Relaxed structures from a DFT study of interstitial Ru in GeO2 (P42/mnm)

They can include metastable forms and reference structures, such as a clean host or a free molecule. Learned potentials proposed many of the starting structures, and made any amorphous part.

A periodic cell (Ge32O64Ru, charge +3, atomic moments summing to 1 μB), relaxed in r2SCAN:
97
Lattice="0 8.8233 -5.7402 8.8233 0 -5.7402 -8.8233 0 -5.7402" pbc="T T T"
O 0.562 7.81 -15.79
O -1.445 7.467 -14.333
Ge -0.213 8.8 -14.307
O 0.831 7.98 -12.959
O 0.844 3.516 -12.885
O -0.846 5.288 -12.935
Ge -2.22 6.577 -12.893
Ge 2.193 6.641 -12.896
O -3.564 7.918 -12.928
O 5.262 7.918 -12.887
O -1.36 3.097 -11.464
O 3.052 3.106 -11.501
Ge 4.421 4.446 -11.474
Ge -0.035 4.459 -11.499
O -3.049 5.731 -11.464
O 1.345 5.767 -11.485
O -1.354 7.49 -11.492
O 3.041 7.503 -11.483
O 7.376 7.468 -11.488
Ge 8.609 8.804 -11.515
O 1.361 1.313 -11.386
O -5.779 7.518 -11.38
Ru 2.209 0.002 -10.039
O -0.902 0.89 -10.038
Ge -2.239 2.223 -10.038
Ge 2.165 2.531 -10.041
O -3.559 3.525 -10.039
O 5.249 3.542 -10.038
O 0.786 3.627 -10.04
O -5.194 5.201 -10.038
O -0.85 5.303 -10.039
O 3.531 5.27 -10.039
Ge -6.573 6.297 -10.038
Ge -2.169 6.605 -10.04
Ge 2.195 6.63 -10.04
Ge 6.577 6.578 -10.04
O -3.506 7.938 -10.04
O 5.242 7.943 -10.037
O 0.85 7.954 -10.04
O 1.371 1.31 -8.699
O -5.769 7.515 -8.691
O -3.055 1.337 -8.586
O -5.753 3.061 -8.593
O -1.36 3.097 -8.614
O 3.049 3.11 -8.578
O 7.48 3.097 -8.601
Ge -4.374 4.369 -8.579
Ge 4.421 4.448 -8.604
Ge -0.034 4.456 -8.579
O -7.46 5.722 -8.578
O -3.049 5.731 -8.614
O 5.759 5.733 -8.601
O 1.345 5.764 -8.596
O -1.355 7.49 -8.589
O 3.039 7.502 -8.594
O 3.587 0.85 -7.213
O -0.845 0.91 -7.151
Ge -6.602 2.187 -7.182
Ge 2.227 2.189 -7.155
Ge -2.189 2.251 -7.186
Ge 6.635 2.252 -7.152
O 0.845 3.513 -7.194
O 5.26 3.541 -7.193
O -5.253 5.312 -7.193
Ge -2.22 6.575 -7.186
Ge 2.187 6.638 -7.183
O -5.239 0.848 -7.119
O -3.562 3.54 -7.144
O -0.845 5.287 -7.144
O 3.57 5.315 -7.145
O 0.828 7.977 -7.124
Ge -4.197 0.028 -5.771
Ge 4.448 4.372 -5.759
O 1.365 5.717 -5.76
Ge 0.01 0.001 -5.728
Ge 4.406 0.004 -5.724
O 1.375 1.326 -5.744
O 5.77 1.338 -5.749
O -2.964 1.361 -5.746
O -1.344 3.095 -5.737
O 3.07 3.063 -5.743
Ge -0.006 4.38 -5.734
O -3.065 5.731 -5.737
O -0.827 0.884 -4.301
O 3.565 0.873 -4.297
O -4.972 1.018 -4.289
Ge -2.162 2.249 -4.298
Ge 2.22 2.198 -4.298
O 0.885 3.557 -4.299
O -0.834 5.286 -4.3
Ge 0.009 0 -2.873
Ge 4.405 0.004 -2.871
O 1.373 1.325 -2.855
Ge -0.006 4.382 -2.865
Ge -4.195 0.025 -2.823
O -2.962 1.36 -2.85
O -0.847 0.91 -1.451
